Relaxed structures: TaPtSe3Te

The amount of Nb in TaPtSe3Te was varied, by putting it in place of one Ta atom in cells of 36 and 24 atoms. In each cell the atoms and the lattice relaxed.

TaPtSe3Te (Cm), relaxed in rVV10:
{"group": "Cm", "cell": {"a": 14.077, "b": 3.714, "c": 6.251, "beta": 116.35}, "sites": [["Pt", "2a", 0.0013, 0.5, 0.5406], ["Se", "2a", 0.1386, 0, 0.817], ["Se", "2a", 0.3546, 0, 0.6942], ["Se", "2a", 0.3955, 0.5, 0.2311], ["Ta", "2a", 0.4895, 0.5, 0.9277], ["Te", "2a", 0.1205, 0.5, 0.2894]]}

TaPtSe3Te (Cm), relaxed in HSE06+D3(BJ):
{"group": "Cm", "cell": {"a": 13.331, "b": 3.579, "c": 6.074, "beta": 116.6}, "sites": [["Pt", "2a", 0.002, 0.5, 0.5406], ["Se", "2a", 0.1445, 0, 0.8227], ["Se", "2a", 0.3491, 0, 0.6823], ["Se", "2a", 0.3925, 0.5, 0.2307], ["Ta", "2a", 0.4888, 0.5, 0.9296], ["Te", "2a", 0.1231, 0.5, 0.2942]]}

Nb substituting for Ta in TaPtSe3Te (Cm), 16.7% Nb, relaxed in r2SCAN+D3(BJ):
36
Lattice="4.0163 -5.4602 5.7536 4.0163 5.4602 5.7536 -5.9517 0 10.7833" pbc="T T T"
Nb -0.076 0 0.376
Se -0.856 0 4.194
Ta -3.033 0 5.767
Ta 3.969 -1.88 6.139
Ta 3.969 1.88 6.139
Se 1.579 -1.823 6.675
Se 1.579 1.823 6.675
Se 5.106 -3.651 7.547
Se 5.094 0 7.473
Se 5.106 3.651 7.547
Pt 2.619 -3.646 8.241
Pt 2.615 0 8.231
Pt 2.619 3.646 8.241
Te 0.243 -3.637 9.5
Te 0.238 0 9.494
Te 0.243 3.637 9.5
Se -3.831 0 9.555
Se 3.163 -1.806 9.947
Se 3.163 1.806 9.947
Ta 0.982 -1.811 11.525
Ta 0.982 1.811 11.525
Se -1.405 -1.827 12.066
Se -1.405 1.827 12.066
Se 5.572 0 12.434
Se 2.129 -3.636 12.894
Se 2.123 0 12.915
Se 2.129 3.636 12.894
Pt -0.357 -3.634 13.616
Pt -0.346 0 13.642
Pt -0.357 3.634 13.616
Te -2.74 -3.642 14.876
Te -2.708 0 14.914
Te -2.74 3.642 14.876
Se 0.187 -1.839 15.348
Se 0.187 1.839 15.348
Se 2.611 0 17.804

Nb substituting for Ta in TaPtSe3Te (Cm), 16.7% Nb, relaxed in rVV10:
36
Lattice="3.9858 -5.573 5.7824 3.9858 5.573 5.7824 -6.061 0 10.9453" pbc="T T T"
Nb -0.084 0 0.402
Se -0.864 0 4.273
Ta -3.102 0 5.87
Ta 3.925 -1.903 6.189
Ta 3.925 1.903 6.189
Se 1.49 -1.861 6.695
Se 1.49 1.861 6.695
Se 5.093 0 7.525
Se 5.104 -3.721 7.58
Se 5.104 3.721 7.58
Pt 2.573 -3.719 8.299
Pt 2.571 0 8.295
Pt 2.573 3.719 8.299
Te 0.142 -3.713 9.593
Te 0.138 0 9.591
Te 0.142 3.713 9.593
Se -3.894 0 9.725
Se 3.124 -1.848 10.059
Se 3.124 1.848 10.059
Ta 0.882 -1.852 11.657
Ta 0.882 1.852 11.657
Se -1.55 -1.862 12.165
Se -1.55 1.862 12.165
Se 5.456 0 12.478
Se 2.071 -3.713 13.016
Se 2.066 0 13.031
Se 2.071 3.713 13.016
Pt -0.458 -3.711 13.759
Pt -0.451 0 13.78
Pt -0.458 3.711 13.759
Te -2.891 -3.717 15.056
Te -2.87 0 15.084
Te -2.891 3.717 15.056
Se 0.094 -1.872 15.537
Se 0.094 1.872 15.537
Se 2.436 0 17.935

Nb substituting for Ta in TaPtSe3Te (Cm), 25% Nb, relaxed in r2SCAN+D3(BJ):
24
Lattice="-2.9706 -3.6387 5.393 2.9706 -3.6387 -5.393 11.0005 3.6387 6.1233" pbc="T T T"
Nb 2.906 -3.639 -5.011
Se 2.126 -3.639 -1.2
Se 9.105 -1.817 -0.834
Ta -0.049 -3.639 0.381
Ta 6.926 -1.819 0.746
Se 4.539 -1.819 1.287
Se 11.519 0 1.663
Se 1.092 -5.448 1.766
Se 1.092 -1.83 1.766
Se 8.074 -3.639 2.121
Se 8.071 0 2.125
Pt 5.59 -3.639 2.847
Pt 5.591 0 2.849
Te 3.21 -3.639 4.114
Te 3.212 0 4.114
Se -0.85 -3.639 4.179
Te 10.205 -1.815 4.472
Te 10.205 1.815 4.472
Se 6.135 -1.822 4.559
Ta 3.956 -1.82 6.139
Se 1.568 -1.819 6.679
Se 8.561 0 7.039
Pt 9.611 -1.824 8.603
Pt 9.611 1.824 8.603

Nb substituting for Ta in TaPtSe3Te (Cm), 25% Nb, relaxed in rVV10:
24
Lattice="-3.0274 -3.7133 5.4744 3.0274 -3.7133 -5.4744 11.0066 3.7133 6.1032" pbc="T T T"
Nb 2.951 -3.713 -5.07
Se 2.175 -3.713 -1.198
Se 9.182 -1.855 -0.885
Ta -0.062 -3.713 0.402
Ta 6.943 -1.856 0.717
Se 4.51 -1.856 1.225
Se 11.527 0 1.554
Se 1.12 -5.56 1.776
Se 1.12 -1.867 1.776
Se 8.133 -3.713 2.08
Se 8.131 0 2.083
Pt 5.604 -3.713 2.827
Pt 5.604 0 2.829
Te 3.169 -3.713 4.128
Te 3.171 0 4.128
Se -0.857 -3.713 4.265
Te 10.196 -1.854 4.438
Te 10.196 1.854 4.438
Se 6.155 -1.858 4.589
Ta 3.915 -1.857 6.192
Se 1.483 -1.857 6.7
Se 8.51 0 7.012
Pt 9.601 -1.86 8.617
Pt 9.601 1.86 8.617

Nb substituting for Ta in TaPtSe3Te (Cm), 25% Nb, relaxed in HSE06+D3(BJ):
24
Lattice="-2.9171 -3.576 5.3348 2.9171 -3.576 -5.3348 10.3797 3.576 5.8244" pbc="T T T"
Nb 2.855 -3.576 -4.953
Se 2.107 -3.576 -1.175
Se 8.752 -1.779 -0.935
Ta -0.05 -3.576 0.383
Ta 6.593 -1.786 0.626
Se 4.207 -1.791 1.119
Se 10.855 0 1.374
Se 1.084 -5.361 1.773
Se 1.084 -1.791 1.773
Se 7.73 -3.576 2.013
Se 7.73 0 2.018
Pt 5.274 -3.576 2.691
Pt 5.286 0 2.696
Te 2.953 0 3.949
Te 2.941 -3.576 3.952
Se -0.82 -3.576 4.141
Te 9.602 -1.786 4.196
Te 9.602 1.786 4.196
Se 5.835 -1.797 4.4
Ta 3.676 -1.79 5.961
Se 1.29 -1.785 6.454
Se 7.942 0 6.697
Pt 9.014 -1.797 8.272
Pt 9.014 1.797 8.272
